Relaxed structures: C18H10Cl2O2S2

A uniaxial stress strained C18H10Cl2O2S2 along [100]. Positive strain is tensile. The atoms and the rest of the lattice relaxed, so that the only stress is the imposed one.

C18H10Cl2O2S2 (P-1), relaxed in r2SCAN+D3(BJ):
{"group": "P-1", "cell": {"a": 3.828, "b": 8.756, "c": 11.203, "alpha": 95.53, "beta": 92.39, "gamma": 90.16}, "sites": [["C", "2i", 0.0892, 0.03, 0.0504], ["C", "2i", 0.1709, 0.197, 0.0737], ["C", "2i", 0.3149, 0.7624, 0.587], ["C", "2i", 0.3564, 0.6273, 0.642], ["C", "2i", 0.3618, 0.227, 0.1891], ["C", "2i", 0.4096, 0.093, 0.2466], ["C", "2i", 0.4243, 0.9048, 0.641], ["C", "2i", 0.4542, 0.5125, 0.1817], ["C", "2i", 0.4846, 0.3696, 0.2437], ["Cl", "2i", 0.1214, 0.7527, 0.4435], ["H", "2i", 0.1835, 0.5378, 0.1572], ["H", "2i", 0.261, 0.52, 0.5962], ["H", "2i", 0.3808, 0.0081, 0.5971], ["H", "2i", 0.4101, 0.5001, 0.9024], ["H", "2i", 0.4328, 0.39, 0.7621], ["O", "2i", 0.0771, 0.2885, 0.003], ["S", "2i", 0.2414, 0.9247, 0.165]]}

C18H10Cl2O2S2 (P-1), relaxed in rVV10:
{"group": "P-1", "cell": {"a": 3.825, "b": 8.744, "c": 11.185, "alpha": 95.06, "beta": 92.52, "gamma": 90.28}, "sites": [["C", "2i", 0.0898, 0.0302, 0.0508], ["C", "2i", 0.1704, 0.1978, 0.0741], ["C", "2i", 0.31, 0.7617, 0.5841], ["C", "2i", 0.3542, 0.6256, 0.6399], ["C", "2i", 0.3626, 0.2281, 0.1902], ["C", "2i", 0.4129, 0.0928, 0.2486], ["C", "2i", 0.4185, 0.9051, 0.6383], ["C", "2i", 0.454, 0.516, 0.182], ["C", "2i", 0.4851, 0.3717, 0.2448], ["Cl", "2i", 0.1137, 0.7524, 0.4389], ["H", "2i", 0.1822, 0.5397, 0.1544], ["H", "2i", 0.2594, 0.5173, 0.5941], ["H", "2i", 0.3722, 0.0094, 0.5941], ["H", "2i", 0.4017, 0.4941, 0.9012], ["H", "2i", 0.4399, 0.3852, 0.7604], ["O", "2i", 0.0743, 0.2909, 0.0022], ["S", "2i", 0.2441, 0.9228, 0.1665]]}

C18H10Cl2O2S2 (P-1), relaxed in HSE06+D3(BJ):
{"group": "P-1", "cell": {"a": 3.867, "b": 8.78, "c": 11.23, "alpha": 95.42, "beta": 93.27, "gamma": 90.34}, "sites": [["C", "2i", 0.0888, 0.0297, 0.0504], ["C", "2i", 0.1713, 0.1961, 0.0732], ["C", "2i", 0.3117, 0.7628, 0.5874], ["C", "2i", 0.354, 0.6287, 0.6426], ["C", "2i", 0.3624, 0.2266, 0.1889], ["C", "2i", 0.4099, 0.0933, 0.2464], ["C", "2i", 0.4229, 0.9043, 0.6413], ["C", "2i", 0.4531, 0.5112, 0.1821], ["C", "2i", 0.4852, 0.3684, 0.2434], ["Cl", "2i", 0.1162, 0.7531, 0.4448], ["H", "2i", 0.1855, 0.5341, 0.1545], ["H", "2i", 0.2583, 0.5216, 0.5969], ["H", "2i", 0.3802, 0.0071, 0.5972], ["H", "2i", 0.4063, 0.4984, 0.8997], ["H", "2i", 0.4422, 0.3911, 0.76], ["O", "2i", 0.0798, 0.2863, 0.0022], ["S", "2i", 0.2407, 0.9259, 0.1655]]}

C18H10Cl2O2S2 (P-1), -1.2% uniaxial strain along [100], relaxed in r2SCAN+D3(BJ):
{"group": "P-1", "cell": {"a": 3.779, "b": 8.772, "c": 11.247, "alpha": 95.33, "beta": 92.73, "gamma": 90.05}, "sites": [["C", "2i", 0.0888, 0.0302, 0.0506], ["C", "2i", 0.1694, 0.1969, 0.0736], ["C", "2i", 0.3177, 0.7616, 0.5863], ["C", "2i", 0.3594, 0.2273, 0.1893], ["C", "2i", 0.3601, 0.6269, 0.6417], ["C", "2i", 0.4079, 0.0936, 0.2473], ["C", "2i", 0.426, 0.9039, 0.6401], ["C", "2i", 0.4501, 0.5122, 0.1814], ["C", "2i", 0.4812, 0.3698, 0.2438], ["Cl", "2i", 0.1237, 0.7516, 0.4427], ["H", "2i", 0.1758, 0.5378, 0.1567], ["H", "2i", 0.2654, 0.5197, 0.596], ["H", "2i", 0.3814, 0.0068, 0.596], ["H", "2i", 0.4138, 0.5007, 0.9023], ["H", "2i", 0.4348, 0.3905, 0.7629], ["O", "2i", 0.0756, 0.288, 0.0023], ["S", "2i", 0.241, 0.9255, 0.1658]]}

C18H10Cl2O2S2 (P-1), -1.2% uniaxial strain along [100], relaxed in rVV10:
{"group": "P-1", "cell": {"a": 3.776, "b": 8.762, "c": 11.238, "alpha": 94.86, "beta": 92.95, "gamma": 90.23}, "sites": [["C", "2i", 0.0898, 0.0303, 0.0509], ["C", "2i", 0.1704, 0.1976, 0.074], ["C", "2i", 0.3111, 0.7613, 0.5834], ["C", "2i", 0.3558, 0.6255, 0.6395], ["C", "2i", 0.362, 0.2281, 0.1905], ["C", "2i", 0.4126, 0.0932, 0.2492], ["C", "2i", 0.4189, 0.9045, 0.6375], ["C", "2i", 0.4514, 0.5155, 0.1821], ["C", "2i", 0.4837, 0.3715, 0.245], ["Cl", "2i", 0.1147, 0.7517, 0.438], ["H", "2i", 0.1755, 0.5396, 0.1549], ["H", "2i", 0.2615, 0.5174, 0.5938], ["H", "2i", 0.3719, 0.0085, 0.593], ["H", "2i", 0.4055, 0.4947, 0.9009], ["H", "2i", 0.439, 0.386, 0.7609], ["O", "2i", 0.0749, 0.2902, 0.0015], ["S", "2i", 0.2441, 0.9233, 0.1672]]}

C18H10Cl2O2S2 (P-1), -1.2% uniaxial strain along [100], relaxed in HSE06+D3(BJ):
{"group": "P-1", "cell": {"a": 3.815, "b": 8.805, "c": 11.274, "alpha": 95.27, "beta": 93.69, "gamma": 90.07}, "sites": [["C", "2i", 0.0888, 0.0298, 0.0505], ["C", "2i", 0.1706, 0.1957, 0.0729], ["C", "2i", 0.3138, 0.7621, 0.5866], ["C", "2i", 0.3572, 0.6286, 0.6423], ["C", "2i", 0.3611, 0.2266, 0.1891], ["C", "2i", 0.4095, 0.0939, 0.247], ["C", "2i", 0.4236, 0.9033, 0.6403], ["C", "2i", 0.4491, 0.5103, 0.1817], ["C", "2i", 0.4826, 0.3681, 0.2434], ["Cl", "2i", 0.1186, 0.752, 0.4436], ["H", "2i", 0.1773, 0.5335, 0.154], ["H", "2i", 0.2625, 0.5217, 0.5966], ["H", "2i", 0.3801, 0.0057, 0.5958], ["H", "2i", 0.4102, 0.4999, 0.8998], ["H", "2i", 0.4443, 0.3924, 0.7609], ["O", "2i", 0.0792, 0.2853, 0.0013], ["S", "2i", 0.2414, 0.9268, 0.1663]]}

C18H10Cl2O2S2 (P-1), -2.4% uniaxial strain along [100], relaxed in r2SCAN+D3(BJ):
{"group": "P-1", "cell": {"a": 3.734, "b": 8.789, "c": 11.295, "alpha": 84.72, "beta": 86.92, "gamma": 89.85}, "sites": [["C", "2i", 0.089, 0.0302, 0.9494], ["C", "2i", 0.1706, 0.1965, 0.9267], ["C", "2i", 0.3188, 0.7612, 0.4143], ["C", "2i", 0.3596, 0.627, 0.3584], ["C", "2i", 0.3603, 0.2271, 0.8106], ["C", "2i", 0.4072, 0.094, 0.7522], ["C", "2i", 0.4276, 0.9032, 0.3607], ["C", "2i", 0.4541, 0.5111, 0.8192], ["C", "2i", 0.4829, 0.3693, 0.7564], ["Cl", "2i", 0.1257, 0.7509, 0.5581], ["H", "2i", 0.1768, 0.5379, 0.8442], ["H", "2i", 0.2641, 0.52, 0.4039], ["H", "2i", 0.3839, 0.0058, 0.4052], ["H", "2i", 0.4092, 0.5031, 0.0975], ["H", "2i", 0.4273, 0.392, 0.2359], ["O", "2i", 0.0775, 0.2872, 0.9984], ["S", "2i", 0.24, 0.9261, 0.8336]]}

C18H10Cl2O2S2 (P-1), -2.4% uniaxial strain along [100], relaxed in rVV10:
{"group": "P-1", "cell": {"a": 3.73, "b": 8.779, "c": 11.299, "alpha": 85.01, "beta": 86.52, "gamma": 89.58}, "sites": [["C", "2i", 0.0898, 0.0303, 0.949], ["C", "2i", 0.1716, 0.197, 0.9264], ["C", "2i", 0.3142, 0.7604, 0.4174], ["C", "2i", 0.3558, 0.6255, 0.3604], ["C", "2i", 0.3625, 0.2279, 0.8096], ["C", "2i", 0.4106, 0.0939, 0.75], ["C", "2i", 0.4227, 0.9032, 0.3638], ["C", "2i", 0.4586, 0.5136, 0.8196], ["C", "2i", 0.486, 0.3709, 0.7555], ["Cl", "2i", 0.1195, 0.7501, 0.5632], ["H", "2i", 0.1803, 0.5404, 0.8477], ["H", "2i", 0.2603, 0.5176, 0.4057], ["H", "2i", 0.3772, 0.0068, 0.4088], ["H", "2i", 0.397, 0.5001, 0.0981], ["H", "2i", 0.4271, 0.3884, 0.2365], ["O", "2i", 0.077, 0.289, 0.9996], ["S", "2i", 0.2424, 0.9242, 0.8318]]}

C18H10Cl2O2S2 (P-1), -2.4% uniaxial strain along [100], relaxed in HSE06+D3(BJ):
{"group": "P-1", "cell": {"a": 3.769, "b": 8.818, "c": 11.33, "alpha": 84.78, "beta": 86.0, "gamma": 89.96}, "sites": [["C", "2i", 0.0888, 0.0298, 0.9494], ["C", "2i", 0.1715, 0.1954, 0.9273], ["C", "2i", 0.3151, 0.7617, 0.4138], ["C", "2i", 0.3569, 0.6286, 0.3578], ["C", "2i", 0.3615, 0.2265, 0.8109], ["C", "2i", 0.4085, 0.0942, 0.7526], ["C", "2i", 0.4255, 0.9027, 0.3603], ["C", "2i", 0.4525, 0.5094, 0.8188], ["C", "2i", 0.4839, 0.3678, 0.7567], ["Cl", "2i", 0.1207, 0.7512, 0.5569], ["H", "2i", 0.1778, 0.5339, 0.8465], ["H", "2i", 0.2615, 0.5218, 0.4033], ["H", "2i", 0.3828, 0.0049, 0.4049], ["H", "2i", 0.4066, 0.502, 0.1001], ["H", "2i", 0.4368, 0.3936, 0.238], ["O", "2i", 0.0805, 0.2846, 0.9991], ["S", "2i", 0.2401, 0.9273, 0.8332]]}

C18H10Cl2O2S2 (P-1), -3.6% uniaxial strain along [100], relaxed in r2SCAN+D3(BJ):
{"group": "P-1", "cell": {"a": 3.687, "b": 8.809, "c": 11.332, "alpha": 84.86, "beta": 86.57, "gamma": 89.74}, "sites": [["C", "2i", 0.0891, 0.0302, 0.9493], ["C", "2i", 0.1704, 0.1961, 0.9268], ["C", "2i", 0.3196, 0.7608, 0.4149], ["C", "2i", 0.3598, 0.227, 0.8105], ["C", "2i", 0.3608, 0.6271, 0.3588], ["C", "2i", 0.4072, 0.0943, 0.7517], ["C", "2i", 0.4278, 0.9025, 0.3615], ["C", "2i", 0.4524, 0.5104, 0.8194], ["C", "2i", 0.4818, 0.369, 0.7563], ["Cl", "2i", 0.1264, 0.7502, 0.559], ["H", "2i", 0.1715, 0.5377, 0.8443], ["H", "2i", 0.2657, 0.5202, 0.4042], ["H", "2i", 0.3835, 0.0049, 0.4062], ["H", "2i", 0.4112, 0.5042, 0.0976], ["H", "2i", 0.4261, 0.3931, 0.2353], ["O", "2i", 0.0773, 0.2864, 0.999], ["S", "2i", 0.2405, 0.9267, 0.833]]}

C18H10Cl2O2S2 (P-1), -3.6% uniaxial strain along [100], relaxed in rVV10:
{"group": "P-1", "cell": {"a": 3.684, "b": 8.799, "c": 11.344, "alpha": 85.16, "beta": 86.11, "gamma": 89.46}, "sites": [["C", "2i", 0.09, 0.0303, 0.9489], ["C", "2i", 0.1714, 0.1967, 0.9266], ["C", "2i", 0.3152, 0.76, 0.418], ["C", "2i", 0.3574, 0.6256, 0.3607], ["C", "2i", 0.3619, 0.2278, 0.8095], ["C", "2i", 0.4104, 0.0942, 0.7495], ["C", "2i", 0.4231, 0.9026, 0.3645], ["C", "2i", 0.4563, 0.5129, 0.8196], ["C", "2i", 0.4846, 0.3706, 0.7554], ["Cl", "2i", 0.1203, 0.7495, 0.5639], ["H", "2i", 0.1741, 0.5404, 0.8474], ["H", "2i", 0.2624, 0.5178, 0.406], ["H", "2i", 0.3771, 0.0059, 0.4098], ["H", "2i", 0.4006, 0.5012, 0.0982], ["H", "2i", 0.4256, 0.3895, 0.2359], ["O", "2i", 0.077, 0.2883, 0.0002], ["S", "2i", 0.2428, 0.9249, 0.8312]]}

C18H10Cl2O2S2 (P-1), -3.6% uniaxial strain along [100], relaxed in HSE06+D3(BJ):
{"group": "P-1", "cell": {"a": 3.722, "b": 8.838, "c": 11.365, "alpha": 84.91, "beta": 85.69, "gamma": 89.84}, "sites": [["C", "2i", 0.0889, 0.0298, 0.9494], ["C", "2i", 0.1712, 0.1951, 0.9274], ["C", "2i", 0.3159, 0.7613, 0.4145], ["C", "2i", 0.3581, 0.6286, 0.3582], ["C", "2i", 0.3611, 0.2264, 0.8107], ["C", "2i", 0.4084, 0.0945, 0.7521], ["C", "2i", 0.4256, 0.9021, 0.361], ["C", "2i", 0.451, 0.5087, 0.8189], ["C", "2i", 0.4829, 0.3675, 0.7566], ["Cl", "2i", 0.1214, 0.7506, 0.5577], ["H", "2i", 0.1725, 0.5337, 0.8464], ["H", "2i", 0.2632, 0.522, 0.4036], ["H", "2i", 0.3823, 0.004, 0.4059], ["H", "2i", 0.4087, 0.5033, 0.1], ["H", "2i", 0.4351, 0.3947, 0.2374], ["O", "2i", 0.0801, 0.2839, 0.9996], ["S", "2i", 0.2406, 0.9278, 0.8327]]}

C18H10Cl2O2S2 (P-1), -3.6% uniaxial strain along [100], other dimensions held, relaxed in r2SCAN+D3(BJ):
{"group": "P-1", "cell": {"a": 3.689, "b": 8.753, "c": 11.201, "alpha": 95.46, "beta": 92.26, "gamma": 90.24}, "sites": [["C", "2i", 0.0894, 0.0303, 0.0509], ["C", "2i", 0.1711, 0.1974, 0.0742], ["C", "2i", 0.3176, 0.7601, 0.5837], ["C", "2i", 0.3588, 0.6252, 0.6391], ["C", "2i", 0.3612, 0.2281, 0.1906], ["C", "2i", 0.4083, 0.0942, 0.2486], ["C", "2i", 0.4256, 0.9029, 0.6382], ["C", "2i", 0.456, 0.5133, 0.1826], ["C", "2i", 0.484, 0.3711, 0.2456], ["Cl", "2i", 0.1252, 0.7501, 0.4393], ["H", "2i", 0.1759, 0.54, 0.1588], ["H", "2i", 0.2634, 0.5176, 0.593], ["H", "2i", 0.3802, 0.0061, 0.5942], ["H", "2i", 0.4062, 0.501, 0.902], ["H", "2i", 0.4231, 0.3891, 0.7623], ["O", "2i", 0.0775, 0.2885, 0.0026], ["S", "2i", 0.2402, 0.9255, 0.1665]]}

C18H10Cl2O2S2 (P-1), -3.6% uniaxial strain along [100], other dimensions held, relaxed in rVV10:
{"group": "P-1", "cell": {"a": 3.686, "b": 8.745, "c": 11.189, "alpha": 95.08, "beta": 92.44, "gamma": 90.24}, "sites": [["C", "2i", 0.0901, 0.0304, 0.0512], ["C", "2i", 0.1712, 0.198, 0.0746], ["C", "2i", 0.3126, 0.7598, 0.5808], ["C", "2i", 0.3558, 0.6239, 0.637], ["C", "2i", 0.3626, 0.2288, 0.1918], ["C", "2i", 0.4116, 0.0939, 0.2507], ["C", "2i", 0.4199, 0.9034, 0.6354], ["C", "2i", 0.4578, 0.5162, 0.1828], ["C", "2i", 0.4856, 0.3727, 0.2467], ["Cl", "2i", 0.1177, 0.7501, 0.4346], ["H", "2i", 0.176, 0.5427, 0.1572], ["H", "2i", 0.2606, 0.5154, 0.5909], ["H", "2i", 0.372, 0.0076, 0.5912], ["H", "2i", 0.3993, 0.497, 0.9016], ["H", "2i", 0.4239, 0.3854, 0.7613], ["O", "2i", 0.0756, 0.2906, 0.0019], ["S", "2i", 0.243, 0.9234, 0.1679]]}

C18H10Cl2O2S2 (P-1), -3.6% uniaxial strain along [100], other dimensions held, relaxed in HSE06+D3(BJ):
{"group": "P-1", "cell": {"a": 3.724, "b": 8.792, "c": 11.228, "alpha": 95.36, "beta": 93.25, "gamma": 90.35}, "sites": [["C", "2i", 0.0893, 0.0299, 0.0508], ["C", "2i", 0.1721, 0.1961, 0.0736], ["C", "2i", 0.3129, 0.7607, 0.5839], ["C", "2i", 0.3552, 0.627, 0.6396], ["C", "2i", 0.363, 0.2273, 0.1905], ["C", "2i", 0.4101, 0.0945, 0.2485], ["C", "2i", 0.4227, 0.9024, 0.6383], ["C", "2i", 0.4546, 0.5112, 0.183], ["C", "2i", 0.4856, 0.3693, 0.2453], ["Cl", "2i", 0.1188, 0.7506, 0.4401], ["H", "2i", 0.1767, 0.5355, 0.1567], ["H", "2i", 0.2597, 0.5198, 0.5936], ["H", "2i", 0.3785, 0.005, 0.594], ["H", "2i", 0.4043, 0.5004, 0.8997], ["H", "2i", 0.432, 0.3913, 0.7602], ["O", "2i", 0.0805, 0.2857, 0.0017], ["S", "2i", 0.2408, 0.9268, 0.167]]}
